Relaxed structures: Ca2Ni3ZnSi4

In Ca2Ni3ZnSi4, one Ni atom in 9 (4-fold site) was replaced by Fe, Pd or Pt. All runs used one cell of 30 atoms, in which the atoms and the lattice relaxed.

Ca2Ni3ZnSi4 (C222), relaxed in r2SCAN:
{"group": "C222", "cell": {"a": 5.625, "b": 5.643, "c": 9.726}, "sites": [["Ca", "4k", 0.25, 0.25, 0.2539], ["Ni", "2a", 0, 0, 0], ["Ni", "4k", 0.25, 0.25, 0.6208], ["Si", "2c", 0, 0.5, 0.5], ["Si", "2d", 0, 0, 0.5], ["Si", "4k", 0.25, 0.25, 0.8586], ["Zn", "2b", 0, 0.5, 0]]}

Ca2Ni3ZnSi4 (C222), relaxed in PBEsol:
{"group": "C222", "cell": {"a": 5.588, "b": 5.607, "c": 9.687}, "sites": [["Ca", "4k", 0.25, 0.25, 0.2539], ["Ni", "2a", 0, 0, 0], ["Ni", "4k", 0.25, 0.25, 0.6216], ["Si", "2c", 0, 0.5, 0.5], ["Si", "2d", 0, 0, 0.5], ["Si", "4k", 0.25, 0.25, 0.8581], ["Zn", "2b", 0, 0.5, 0]]}

Ca2Ni3ZnSi4 (C222), relaxed in HSE06:
{"group": "C222", "cell": {"a": 5.657, "b": 5.671, "c": 9.672}, "sites": [["Ca", "4k", 0.25, 0.25, 0.2537], ["Ni", "2a", 0, 0, 0], ["Ni", "4k", 0.25, 0.25, 0.6179], ["Si", "2c", 0, 0.5, 0.5], ["Si", "2d", 0, 0, 0.5], ["Si", "4k", 0.25, 0.25, 0.8573], ["Zn", "2b", 0, 0.5, 0]]}

Fe substituting for Ni (4-fold site) in Ca2Ni3ZnSi4 (C222), 1 in 9, spin-polarized, relaxed in r2SCAN:
{"group": "C222", "cell": {"a": 5.632, "b": 16.913, "c": 9.791}, "sites": [["Ca", "4k", 0.25, 0.25, 0.7441], ["Ca", "8l", 0.249, 0.4165, 0.256], ["Fe", "2a", 0, 0, 0], ["Ni", "4g", 0, 0.3308, 0], ["Ni", "4k", 0.25, 0.25, 0.3795], ["Ni", "8l", 0.2498, 0.0832, 0.6207], ["Si", "2c", 0, 0.5, 0.5], ["Si", "2d", 0, 0, 0.5], ["Si", "4h", 0, 0.1664, 0.5], ["Si", "4h", 0, 0.3334, 0.5], ["Si", "4k", 0.25, 0.25, 0.1434], ["Si", "8l", 0.2481, 0.4154, 0.858], ["Zn", "2b", 0, 0.5, 0], ["Zn", "4g", 0, 0.1681, 0]]}

Fe substituting for Ni (4-fold site) in Ca2Ni3ZnSi4 (C222), 1 in 9, spin-polarized, relaxed in PBEsol:
{"group": "C222", "cell": {"a": 5.577, "b": 16.769, "c": 9.747}, "sites": [["Ca", "4k", 0.25, 0.25, 0.7455], ["Ca", "8l", 0.2479, 0.4163, 0.2555], ["Fe", "2a", 0, 0, 0], ["Ni", "4g", 0, 0.3321, 0], ["Ni", "4k", 0.25, 0.25, 0.3777], ["Ni", "8l", 0.2497, 0.0833, 0.622], ["Si", "2c", 0, 0.5, 0.5], ["Si", "2d", 0, 0, 0.5], ["Si", "4h", 0, 0.1666, 0.5], ["Si", "4h", 0, 0.3331, 0.5], ["Si", "4k", 0.25, 0.25, 0.1421], ["Si", "8l", 0.2461, 0.0824, 0.8585], ["Zn", "2b", 0, 0.5, 0], ["Zn", "4g", 0, 0.1664, 0]]}

Fe substituting for Ni (4-fold site) in Ca2Ni3ZnSi4 (C222), 1 in 9, spin-polarized, relaxed in HSE06 (doubtful):
{"group": "C222", "cell": {"a": 5.678, "b": 17.016, "c": 9.754}, "sites": [["Ca", "4k", 0.25, 0.25, 0.7469], ["Ca", "8l", 0.2483, 0.0836, 0.258], ["Fe", "2a", 0, 0, 0], ["Ni", "4g", 0, 0.3311, 0], ["Ni", "4k", 0.25, 0.25, 0.3779], ["Ni", "8l", 0.2487, 0.4154, 0.6137], ["Si", "2c", 0, 0.5, 0.5], ["Si", "2d", 0, 0, 0.5], ["Si", "4h", 0, 0.1693, 0.5], ["Si", "4h", 0, 0.3303, 0.5], ["Si", "4k", 0.25, 0.25, 0.141], ["Si", "8l", 0.2406, 0.4138, 0.8519], ["Zn", "2b", 0, 0.5, 0], ["Zn", "4g", 0, 0.1656, 0]]}

Pd substituting for Ni (4-fold site) in Ca2Ni3ZnSi4 (C222), 1 in 9, relaxed in r2SCAN:
{"group": "C222", "cell": {"a": 5.657, "b": 17.005, "c": 9.74}, "sites": [["Ca", "4k", 0.25, 0.25, 0.7443], ["Ca", "8l", 0.2464, 0.0832, 0.2556], ["Ni", "4g", 0, 0.3317, 0], ["Ni", "4k", 0.25, 0.25, 0.3806], ["Ni", "8l", 0.2488, 0.4164, 0.6194], ["Pd", "2a", 0, 0, 0], ["Si", "2c", 0, 0.5, 0.5], ["Si", "2d", 0, 0, 0.5], ["Si", "4h", 0, 0.1668, 0.5], ["Si", "4h", 0, 0.3332, 0.5], ["Si", "4k", 0.25, 0.25, 0.1428], ["Si", "8l", 0.2378, 0.4128, 0.8552], ["Zn", "2b", 0, 0.5, 0], ["Zn", "4g", 0, 0.1675, 0]]}

Pd substituting for Ni (4-fold site) in Ca2Ni3ZnSi4 (C222), 1 in 9, relaxed in PBEsol:
{"group": "C222", "cell": {"a": 5.618, "b": 16.893, "c": 9.703}, "sites": [["Ca", "4k", 0.25, 0.25, 0.7444], ["Ca", "8l", 0.2467, 0.0833, 0.2557], ["Ni", "4g", 0, 0.3317, 0], ["Ni", "4k", 0.25, 0.25, 0.3796], ["Ni", "8l", 0.249, 0.4164, 0.6201], ["Pd", "2a", 0, 0, 0], ["Si", "2c", 0, 0.5, 0.5], ["Si", "2d", 0, 0, 0.5], ["Si", "4h", 0, 0.1668, 0.5], ["Si", "4h", 0, 0.3332, 0.5], ["Si", "4k", 0.25, 0.25, 0.1432], ["Si", "8l", 0.2382, 0.4129, 0.8549], ["Zn", "2b", 0, 0.5, 0], ["Zn", "4g", 0, 0.1675, 0]]}

Pd substituting for Ni (4-fold site) in Ca2Ni3ZnSi4 (C222), 1 in 9, relaxed in HSE06:
{"group": "C222", "cell": {"a": 5.687, "b": 17.078, "c": 9.691}, "sites": [["Ca", "4k", 0.25, 0.25, 0.7446], ["Ca", "8l", 0.2459, 0.0832, 0.2555], ["Ni", "4g", 0, 0.3322, 0], ["Ni", "4k", 0.25, 0.25, 0.3833], ["Ni", "8l", 0.2486, 0.4163, 0.6163], ["Pd", "2a", 0, 0, 0], ["Si", "2c", 0, 0.5, 0.5], ["Si", "2d", 0, 0, 0.5], ["Si", "4h", 0, 0.1669, 0.5], ["Si", "4h", 0, 0.3331, 0.5], ["Si", "4k", 0.25, 0.25, 0.1438], ["Si", "8l", 0.237, 0.4127, 0.8535], ["Zn", "2b", 0, 0.5, 0], ["Zn", "4g", 0, 0.1671, 0]]}

Pt substituting for Ni (4-fold site) in Ca2Ni3ZnSi4 (C222), 1 in 9, relaxed in r2SCAN:
{"group": "C222", "cell": {"a": 5.654, "b": 16.977, "c": 9.752}, "sites": [["Ca", "4k", 0.25, 0.25, 0.7444], ["Ca", "8l", 0.2479, 0.0835, 0.2561], ["Ni", "4g", 0, 0.333, 0], ["Ni", "4k", 0.25, 0.25, 0.3803], ["Ni", "8l", 0.2493, 0.4164, 0.6196], ["Pt", "2a", 0, 0, 0], ["Si", "2c", 0, 0.5, 0.5], ["Si", "2d", 0, 0, 0.5], ["Si", "4h", 0, 0.1669, 0.5], ["Si", "4h", 0, 0.3331, 0.5], ["Si", "4k", 0.25, 0.25, 0.1431], ["Si", "8l", 0.2418, 0.4139, 0.8553], ["Zn", "2b", 0, 0.5, 0], ["Zn", "4g", 0, 0.1684, 0]]}

Pt substituting for Ni (4-fold site) in Ca2Ni3ZnSi4 (C222), 1 in 9, relaxed in PBEsol:
{"group": "C222", "cell": {"a": 5.617, "b": 16.87, "c": 9.715}, "sites": [["Ca", "4k", 0.25, 0.25, 0.7444], ["Ca", "8l", 0.2479, 0.0835, 0.2562], ["Ni", "4g", 0, 0.3328, 0], ["Ni", "4k", 0.25, 0.25, 0.3795], ["Ni", "8l", 0.2494, 0.4164, 0.6202], ["Pt", "2a", 0, 0, 0], ["Si", "2c", 0, 0.5, 0.5], ["Si", "2d", 0, 0, 0.5], ["Si", "4h", 0, 0.1669, 0.5], ["Si", "4h", 0, 0.3331, 0.5], ["Si", "4k", 0.25, 0.25, 0.1436], ["Si", "8l", 0.2413, 0.4137, 0.8548], ["Zn", "2b", 0, 0.5, 0], ["Zn", "4g", 0, 0.1683, 0]]}

Pt substituting for Ni (4-fold site) in Ca2Ni3ZnSi4 (C222), 1 in 9, relaxed in HSE06:
{"group": "C222", "cell": {"a": 5.681, "b": 17.042, "c": 9.71}, "sites": [["Ca", "4k", 0.25, 0.25, 0.745], ["Ca", "8l", 0.248, 0.0836, 0.2563], ["Ni", "4g", 0, 0.3341, 0], ["Ni", "4k", 0.25, 0.25, 0.3827], ["Ni", "8l", 0.2493, 0.4163, 0.6165], ["Pt", "2a", 0, 0, 0], ["Si", "2c", 0, 0.5, 0.5], ["Si", "2d", 0, 0, 0.5], ["Si", "4h", 0, 0.1671, 0.5], ["Si", "4h", 0, 0.3328, 0.5], ["Si", "4k", 0.25, 0.25, 0.1439], ["Si", "8l", 0.2424, 0.4143, 0.8536], ["Zn", "2b", 0, 0.5, 0], ["Zn", "4g", 0, 0.1678, 0]]}
